Triclinic BaSr2Cr3O9 from first principles

The starting structure is that of BaMnO3 (R-3m), with Mn replaced by Cr, and the Ba on one of its sites replaced by Sr.

VASP relaxed the atoms and the lattice in PBE+U, with PBE PAW potentials (O, Cr_pv, Sr_sv, Ba_sv_GW), a 520 eV cutoff, Gaussian smearing of 0.05 eV, U = 3.7 eV on Cr d and 5×5×5 k-points along the computed cell's own vectors. r2SCAN was run once at that geometry, with no U, from the same starting spins. Its potential for Cr has the 3p shell in the core. The spins are collinear and spin–orbit coupling is left out, so no moment has an orbital part. An atom's moment is the part within a sphere round it, so the atoms' moments needn't add up to the cell's. In a test, such moments on V to Ni lay typically 0.2 to 0.4 μB from measured ordered moments. In a test, a search of spin orders like the one below ended with antiparallel spins for three in four known antiferromagnets, and with parallel ones for seven in eight ferromagnets.

Computing times, on virtual CPUs of a shared Intel Xeon server
Method | k-points | Work | Runs | Total CPU time
PBE+U (VASP) | 5×5×5 | 1 cell of 15 atoms, relaxed | 25 | 28 h
r2SCAN (VASP) | 5×5×5 | 1 cell of 15 atoms, fixed geometry | 1 | 2.8 h
A total includes any relaxation, mostly from another method's geometry, and further runs for band edges, spin states, other properties or references, whose cells and meshes can differ.

The relaxed crystal lies within 0.1 Å of the higher symmetry C2. In a test of crystals so near a higher symmetry, about one in twenty had stopped over 1 meV per atom short of its minimum. The PBE+U formation energy is against the pure elements, each relaxed by the same method but with no U on Cr. It includes the fitted corrections of Wang et al. (2021) that the Materials Project uses: −0.687 eV for each O and −1.999 eV for each Cr. In a test on known compounds, such values lay typically 0.05 eV per atom from measured enthalpies, and over 0.18 in one case of ten. It doesn't show whether the crystal is stable against other compounds.

The crystal is triclinic, P1 (No. 1), with a = 5.642 Å, b = 5.643 Å, c = 7.678 Å, α = 69.9°, β = 70.2°, γ = 60.2°. These and the sites are of the conventional cell, and the computed one has 15 atoms.

Element | Site | Position | Spin moment in PBE+U (μB) | Spin moment in r2SCAN (μB)
O | 1a | 0.5446, 0.9717, 0.9756 | −0.03 | 0.01
O | 1a | 0.5059, 0.4866, 0.0025 | −0.07 | −0.09
O | 1a | 0.0248, 0.4547, 0.0169 | −0.02 | 0.02
O | 1a | 0.2480, 0.7369, 0.3207 | −0.04 | −0.02
O | 1a | 0.6855, 0.2586, 0.3337 | −0.06 | −0.04
O | 1a | 0.7191, 0.7047, 0.3202 | −0.05 | −0.03
O | 1a | 0.2645, 0.7546, 0.6754 | −0.04 | −0.02
O | 1a | 0.7392, 0.3184, 0.6661 | −0.06 | −0.05
O | 1a | 0.2943, 0.2855, 0.6733 | −0.05 | −0.03
Cr | 1a | 0.3700, 0.3836, 0.8584 | 2.13 | 2.09
Cr | 1a | 0.6171, 0.6283, 0.1372 | 2.13 | 2.08
Cr | 1a | 0.4941, 0.5076, 0.4979 | 2.06 | 1.94
Sr | 1a | 0.1993, 0.2244, 0.3578 | 0.00 | 0.00
Sr | 1a | 0.7792, 0.8024, 0.6364 | 0.00 | 0.00
Ba | 1a | 0.0021, 0.9976, 0.9972 | 0.00 | 0.00

Net spin moment of the 15-atom cell: PBE+U gives 6.00 μB, r2SCAN gives 6.00 μB
Formation energy: PBE+U gives −2.558 eV/atom
Volume: PBE+U gives 12.99 Å³ per atom

In PBE+U the state given has parallel spins, and a gap at the computed k-points. Its spins started with sizes of 4 μB on Cr. The crystal was first relaxed from a start with parallel spins, and two other patterns of signs were then tried at that geometry. The first state was taken further. The nearest other had antiparallel spins that don't cancel, with a net moment of 1.86 μB for this cell, and lay 27 meV per atom of Cr above it. An order that wasn't tried may lie lower. While the symmetry was kept, the lowest of these states had partly filled d levels and no gap. So it was relaxed again with no symmetry, which lets the d orbitals fill otherwise. That lowered it by 27 meV per atom, and gave the structure and values here. The orders weren't compared again. Any distortions of under 0.02 Å were then averaged out. The crystal started in the space group R-3m and ended in P1. That change may belong to this one state at 0 K, and need not be seen in a sample.